Relaxed structures: Y3C2

Films of Y3C2 with (11-20) faces were cut to different thicknesses. Each has the bulk's composition, and bare surfaces. The in-plane lattice was held at the bulk's, and all atoms relaxed.

Y3C2 (R-3m), relaxed in r2SCAN+SOC:
{"group": "R-3m", "cell": {"a": 3.631, "c": 28.246}, "sites": [["C", "6c", 0, 0, 0.3899], ["Y", "3a", 0, 0, 0], ["Y", "6c", 0, 0, 0.2366]]}

The (11-20) surface of Y3C2 (R-3m), 3.6 Å film, relaxed in r2SCAN:
10
Lattice="9.6496 0.0054 0 -1.3698 6.1382 0 0 0 14.7918" pbc="T T F"
Y 2.744 0.85 6.498
Y 5.536 5.294 6.498
Y -0.685 3.069 6.621
C 7.74 1.077 7.209
C 0.54 5.067 7.209
C 1.225 1.998 7.583
C 7.055 4.146 7.583
Y 0 0 8.171
Y 6.221 2.225 8.294
Y 2.059 3.919 8.294

The (11-20) surface of Y3C2 (R-3m), 3.6 Å film, relaxed in PBEsol:
10
Lattice="9.5057 0.0008 0 -1.3523 6.0597 0 0 0 14.7918" pbc="T T F"
Y 2.724 0.844 6.486
Y 5.429 5.216 6.486
Y -0.676 3.03 6.608
C 7.625 1.061 7.216
C 0.529 5 7.216
C 1.205 1.97 7.576
C 6.948 4.091 7.576
Y 0 0 8.184
Y 6.105 2.187 8.306
Y 2.048 3.874 8.306

The (11-20) surface of Y3C2 (R-3m), 3.6 Å film, relaxed in r2SCAN+SOC:
10
Lattice="9.6462 0.0048 0 -1.3698 6.138 0 0 0 14.7918" pbc="T T F"
Y 2.744 0.85 6.499
Y 5.533 5.292 6.499
Y -0.685 3.069 6.621
C 7.737 1.076 7.208
C 0.539 5.067 7.208
C 1.224 1.998 7.584
C 7.052 4.145 7.584
Y 0 0 8.171
Y 6.218 2.223 8.293
Y 2.059 3.919 8.293

The (11-20) surface of Y3C2 (R-3m), 5.4 Å film, relaxed in r2SCAN:
15
Lattice="9.6496 0.0054 0 -1.3698 6.1382 0 0 0 16.5836" pbc="T T F"
Y 2.511 1.227 6.558
Y -0.685 3.069 6.644
Y 5.768 4.916 6.558
C 7.805 0.911 6.725
C 0.475 5.232 6.725
Y 0 0 8.292
Y 6.314 1.652 8.292
C 1.148 2.174 8.292
C 7.131 3.969 8.292
Y 1.966 4.492 8.292
C 7.805 0.911 9.859
Y -0.685 3.069 9.939
C 0.475 5.232 9.859
Y 2.511 1.227 10.026
Y 5.768 4.916 10.026

The (11-20) surface of Y3C2 (R-3m), 5.4 Å film, relaxed in PBEsol:
15
Lattice="9.5057 0.0008 0 -1.3523 6.0597 0 0 0 16.5836" pbc="T T F"
Y 2.49 1.249 6.582
Y 5.664 4.811 6.582
C 7.685 0.882 6.742
Y -0.676 3.03 6.651
C 0.468 5.178 6.742
Y 0 0 8.292
Y 6.2 1.596 8.292
C 1.126 2.166 8.292
C 7.027 3.894 8.292
Y 1.953 4.464 8.292
C 7.685 0.882 9.841
C 0.468 5.178 9.841
Y -0.676 3.03 9.933
Y 2.49 1.249 10.001
Y 5.664 4.811 10.001

The (11-20) surface of Y3C2 (R-3m), 5.4 Å film, relaxed in r2SCAN+SOC:
15
Lattice="9.6462 0.0048 0 -1.3698 6.138 0 0 0 16.5836" pbc="T T F"
Y 2.512 1.228 6.559
Y -0.685 3.069 6.644
Y 5.765 4.915 6.559
C 7.802 0.91 6.725
C 0.475 5.232 6.725
Y 0 0 8.292
Y 6.31 1.651 8.292
C 1.148 2.175 8.292
C 7.129 3.968 8.292
Y 1.966 4.492 8.292
C 7.802 0.91 9.859
Y -0.685 3.069 9.939
C 0.475 5.232 9.859
Y 2.512 1.228 10.025
Y 5.765 4.915 10.025

The (11-20) surface of Y3C2 (R-3m), 7.2 Å film, relaxed in r2SCAN:
20
Lattice="9.6496 0.0054 0 -1.3698 6.1382 0 0 0 18.3754" pbc="T T F"
Y 2.513 1.188 6.452
Y 5.767 4.955 6.452
Y -0.685 3.069 6.644
C 7.839 0.883 6.846
C 0.441 5.261 6.846
C 1.192 2.204 8.023
C 7.088 3.939 8.023
Y 0 0 8.214
Y 6.4 1.674 8.367
Y 1.88 4.469 8.367
Y 2.565 1.4 10.008
Y 5.715 4.744 10.008
Y -0.685 3.069 10.161
C 7.773 0.87 10.353
C 0.507 5.273 10.353
C 1.126 2.191 11.529
C 7.154 3.952 11.529
Y 0 0 11.732
Y 6.452 1.886 11.923
Y 1.828 4.258 11.923

The (11-20) surface of Y3C2 (R-3m), 7.2 Å film, relaxed in PBEsol:
20
Lattice="9.5057 0.0008 0 -1.3523 6.0597 0 0 0 18.3754" pbc="T T F"
Y 2.482 1.208 6.488
Y 5.672 4.853 6.488
Y -0.676 3.03 6.658
C 7.712 0.86 6.888
C 0.441 5.2 6.888
C 1.156 2.192 8.047
C 6.997 3.869 8.047
Y 0 0 8.265
Y 6.276 1.633 8.396
Y 1.878 4.428 8.396
Y 2.554 1.398 9.98
Y 5.6 4.663 9.98
Y -0.676 3.03 10.111
C 7.673 0.839 10.329
C 0.48 5.222 10.329
C 1.117 2.17 11.487
C 7.036 3.89 11.487
Y 0 0 11.718
Y 6.348 1.823 11.887
Y 1.805 4.237 11.887

The (11-20) surface of Y3C2 (R-3m), 7.2 Å film, relaxed in r2SCAN+SOC:
20
Lattice="9.6462 0.0048 0 -1.3698 6.138 0 0 0 18.3754" pbc="T T F"
Y 2.513 1.191 6.452
Y 5.764 4.952 6.452
Y -0.685 3.069 6.644
C 7.834 0.881 6.846
C 0.442 5.261 6.846
C 1.19 2.204 8.023
C 7.086 3.938 8.023
Y 0 0 8.214
Y 6.396 1.674 8.368
Y 1.88 4.469 8.368
Y 2.565 1.4 10.007
Y 5.712 4.743 10.007
Y -0.685 3.069 10.161
C 7.771 0.869 10.352
C 0.505 5.273 10.352
C 1.127 2.192 11.53
C 7.15 3.95 11.53
Y 0 0 11.731
Y 6.448 1.883 11.923
Y 1.828 4.26 11.923

The (11-20) surface of Y3C2 (R-3m), 9.0 Å film, relaxed in r2SCAN:
25
Lattice="9.6496 0.0054 0 -1.3698 6.1382 0 0 0 20.1672" pbc="T T F"
Y 2.459 1.276 6.488
Y 5.821 4.867 6.488
Y -0.685 3.069 6.635
C 7.853 0.852 6.726
C 0.426 5.292 6.726
Y 0 0 8.243
C 1.129 2.251 8.153
C 7.151 3.893 8.153
Y 6.402 1.577 8.266
Y 1.878 4.567 8.266
C 7.776 0.79 10.084
Y 2.464 1.482 10.084
Y -0.685 3.069 10.084
Y 5.816 4.662 10.084
C 0.503 5.353 10.084
Y 0 0 11.924
Y 6.402 1.577 11.901
Y 1.878 4.567 11.901
C 1.129 2.251 12.014
C 7.151 3.893 12.014
C 7.853 0.852 13.441
C 0.426 5.292 13.441
Y -0.685 3.069 13.533
Y 2.459 1.276 13.68
Y 5.821 4.867 13.68

The (11-20) surface of Y3C2 (R-3m), 9.0 Å film, relaxed in PBEsol:
25
Lattice="9.5057 0.0008 0 -1.3523 6.0597 0 0 0 20.1672" pbc="T T F"
Y 2.44 1.284 6.534
Y 5.714 4.777 6.534
Y -0.676 3.03 6.66
C 7.732 0.836 6.777
C 0.421 5.224 6.777
C 1.114 2.233 8.177
C 7.04 3.828 8.177
Y 0 0 8.28
Y 6.278 1.538 8.297
Y 1.876 4.522 8.297
C 7.659 0.763 10.084
Y 2.453 1.488 10.084
Y -0.676 3.03 10.084
Y 5.701 4.572 10.084
C 0.494 5.298 10.084
Y 0 0 11.887
Y 6.278 1.538 11.87
Y 1.876 4.522 11.87
C 1.114 2.233 11.99
C 7.04 3.828 11.99
C 7.732 0.836 13.39
C 0.421 5.224 13.39
Y -0.676 3.03 13.508
Y 2.44 1.284 13.633
Y 5.714 4.777 13.633

The (11-20) surface of Y3C2 (R-3m), 9.0 Å film, relaxed in r2SCAN+SOC:
25
Lattice="9.6462 0.0048 0 -1.3698 6.138 0 0 0 20.1672" pbc="T T F"
Y 2.46 1.277 6.488
Y 5.816 4.866 6.488
Y -0.685 3.069 6.635
C 7.85 0.851 6.727
C 0.426 5.292 6.727
Y 0 0 8.243
C 1.129 2.251 8.153
C 7.147 3.892 8.153
Y 6.398 1.576 8.266
Y 1.878 4.566 8.266
C 7.773 0.79 10.084
Y 2.464 1.482 10.084
Y -0.685 3.069 10.084
Y 5.813 4.66 10.084
C 0.503 5.353 10.084
Y 0 0 11.924
Y 6.398 1.576 11.901
Y 1.878 4.566 11.901
C 1.129 2.251 12.015
C 7.147 3.892 12.015
C 7.85 0.851 13.441
C 0.426 5.292 13.441
Y -0.685 3.069 13.532
Y 2.46 1.277 13.679
Y 5.816 4.866 13.679
